Relaxed structures: HfTaSnS6

In HfTaSnS6, every Hf atom was replaced by Ti, Zr or Mo. Each began in the structure of HfTaSnS6, and the atoms and the lattice relaxed within its symmetry.

HfTaSnS6 (Cm), relaxed in r2SCAN+rVV10:
{"group": "Cm", "cell": {"a": 18.987, "b": 3.547, "c": 5.857, "beta": 90.57}, "sites": [["Hf", "2a", 0.1641, 0.5, 0.9973], ["S", "2a", 0.0527, 0.5, 0.7482], ["S", "2a", 0.1077, 0, 0.2504], ["S", "2a", 0.2179, 0, 0.7497], ["S", "2a", 0.2737, 0.5, 0.2524], ["S", "2a", 0.3963, 0.5, 0.7607], ["S", "2a", 0.4514, 0, 0.2397], ["Sn", "2a", 0.3321, 0, 0.004], ["Ta", "2a", 0.0041, 0, 0.9976]]}

HfTaSnS6 (Cm), relaxed in rVV10:
{"group": "Cm", "cell": {"a": 19.41, "b": 3.601, "c": 5.804, "beta": 90.61}, "sites": [["Hf", "2a", 0.3357, 0, 0.0027], ["S", "2a", 0.0468, 0.5, 0.755], ["S", "2a", 0.1011, 0, 0.2466], ["S", "2a", 0.2281, 0, 0.7401], ["S", "2a", 0.2842, 0.5, 0.2561], ["S", "2a", 0.3923, 0.5, 0.7471], ["S", "2a", 0.447, 0, 0.2546], ["Sn", "2a", 0.1685, 0.5, 0.9961], ["Ta", "2a", 0.4963, 0.5, 0.0016]]}

TiTaSnS6 (Cm), relaxed in rVV10:
{"group": "Cm", "cell": {"a": 18.961, "b": 3.534, "c": 5.761, "beta": 90.33}, "sites": [["S", "2a", 0.048, 0.5, 0.7503], ["S", "2a", 0.1015, 0, 0.2508], ["S", "2a", 0.2329, 0, 0.7475], ["S", "2a", 0.288, 0.5, 0.2496], ["S", "2a", 0.3884, 0.5, 0.7455], ["S", "2a", 0.444, 0, 0.254], ["Sn", "2a", 0.1699, 0.5, 0.0073], ["Ta", "2a", 0.4914, 0.5, 0.9931], ["Ti", "2a", 0.3359, 0, 0.0018]]}

ZrTaSnS6 (Cm), relaxed in r2SCAN+rVV10:
{"group": "Cm", "cell": {"a": 19.035, "b": 3.561, "c": 5.856, "beta": 90.52}, "sites": [["S", "2a", 0.0489, 0.5, 0.7606], ["S", "2a", 0.1039, 0, 0.2389], ["S", "2a", 0.2251, 0, 0.7475], ["S", "2a", 0.2809, 0.5, 0.2529], ["S", "2a", 0.3936, 0.5, 0.7471], ["S", "2a", 0.4488, 0, 0.2517], ["Sn", "2a", 0.1675, 0.5, 0.9971], ["Ta", "2a", 0.4956, 0.5, 0.0011], ["Zr", "2a", 0.3358, 0, 0.0031]]}

ZrTaSnS6 (Cm), relaxed in rVV10:
{"group": "Cm", "cell": {"a": 19.437, "b": 3.613, "c": 5.798, "beta": 90.57}, "sites": [["S", "2a", 0.0471, 0.5, 0.7549], ["S", "2a", 0.1013, 0, 0.2461], ["S", "2a", 0.2272, 0, 0.7399], ["S", "2a", 0.2833, 0.5, 0.2588], ["S", "2a", 0.3933, 0.5, 0.7444], ["S", "2a", 0.4484, 0, 0.2549], ["Sn", "2a", 0.1681, 0.5, 0.9976], ["Ta", "2a", 0.4959, 0.5, 0.0001], ["Zr", "2a", 0.3355, 0, 0.0032]]}

MoTaSnS6 (Cm), unstable to distortion according to a learned potential, relaxed in rVV10:
{"group": "Cm", "cell": {"a": 18.551, "b": 3.457, "c": 5.816, "beta": 90.06}, "sites": [["Mo", "2a", 0.3479, 0, 0.009], ["S", "2a", 0.0469, 0.5, 0.24], ["S", "2a", 0.101, 0, 0.7445], ["S", "2a", 0.2338, 0, 0.2497], ["S", "2a", 0.2881, 0.5, 0.7624], ["S", "2a", 0.3863, 0.5, 0.2812], ["S", "2a", 0.4452, 0, 0.7226], ["Sn", "2a", 0.1671, 0.5, 0.9932], ["Ta", "2a", 0.4837, 0.5, 0.9974]]}

TiTaSnS6 (Cm), held on the lattice of HfTaSnS6, relaxed in r2SCAN+rVV10:
{"group": "Cm", "cell": {"a": 18.987, "b": 3.547, "c": 5.857, "beta": 90.58}, "sites": [["S", "2a", 0.0482, 0.5, 0.7614], ["S", "2a", 0.1032, 0, 0.2381], ["S", "2a", 0.231, 0, 0.7599], ["S", "2a", 0.287, 0.5, 0.2388], ["S", "2a", 0.3887, 0.5, 0.7554], ["S", "2a", 0.4445, 0, 0.2444], ["Sn", "2a", 0.1696, 0.5, 0.0056], ["Ta", "2a", 0.4918, 0.5, 0.9944], ["Ti", "2a", 0.3359, 0, 0.0021]]}

TiTaSnS6 (Cm), held on the lattice of HfTaSnS6, relaxed in rVV10:
{"group": "Cm", "cell": {"a": 19.41, "b": 3.601, "c": 5.804, "beta": 90.61}, "sites": [["S", "2a", 0.0462, 0.5, 0.7555], ["S", "2a", 0.1006, 0, 0.2448], ["S", "2a", 0.2339, 0, 0.7535], ["S", "2a", 0.2894, 0.5, 0.2446], ["S", "2a", 0.3886, 0.5, 0.7521], ["S", "2a", 0.4446, 0, 0.2464], ["Sn", "2a", 0.1702, 0.5, 0.0097], ["Ta", "2a", 0.4916, 0.5, 0.9912], ["Ti", "2a", 0.3349, 0, 0.0021]]}
